Relaxed structures: RuCoAl2

In RuCoAl2, every Co atom was replaced by Ni or Rh. Each began in the structure of RuCoAl2, and the atoms and the lattice relaxed within its symmetry.

RuRhAl2 (Fm-3m), relaxed in PBE (VASP):
{"group": "Fm-3m", "cell": {"a": 5.996}, "sites": [["Al", "8c", 0.25, 0.25, 0.25], ["Rh", "4a", 0, 0, 0], ["Ru", "4b", 0, 0, 0.5]]}

RuRhAl2 (Fm-3m), held on the lattice of RuCoAl2, relaxed in PBE (VASP):
{"group": "Fm-3m", "cell": {"a": 5.868}, "sites": [["Al", "8c", 0.25, 0.25, 0.25], ["Rh", "4a", 0, 0, 0], ["Ru", "4b", 0, 0, 0.5]]}

RuRhAl2 (Fm-3m), held on the lattice of RuCoAl2, relaxed in PBEsol (our DFT code):
{"group": "Fm-3m", "cell": {"a": 5.812}, "sites": [["Al", "8c", 0.25, 0.25, 0.25], ["Rh", "4a", 0, 0, 0], ["Ru", "4b", 0, 0, 0.5]]}

RuRhAl2 (Fm-3m), held on the lattice of RuCoAl2, relaxed in r2SCAN (our DFT code):
{"group": "Fm-3m", "cell": {"a": 5.821}, "sites": [["Al", "8c", 0.25, 0.25, 0.25], ["Rh", "4a", 0, 0, 0], ["Ru", "4b", 0, 0, 0.5]]}
